Relaxed structures: Ga4AlIn3Sb8

In Ga4AlIn3Sb8, every Sb atom was replaced by P or As. Each began in the structure of Ga4AlIn3Sb8, and the atoms and the lattice relaxed within its symmetry.

Ga4AlIn3P8 (R3m), relaxed in LDA:
{"group": "R3m", "cell": {"a": 7.858, "c": 19.327}, "sites": [["Al", "3a", 0, 0, 0.4998], ["Ga", "3a", 0, 0, 0.0003], ["Ga", "9b", 0.1667, 0.3335, 0.3332], ["In", "9b", 0.1673, 0.3345, 0.8328], ["P", "3a", 0, 0, 0.3748], ["P", "3a", 0, 0, 0.8809], ["P", "9b", 0.1667, 0.3334, 0.7034], ["P", "9b", 0.1739, 0.3478, 0.2121]]}
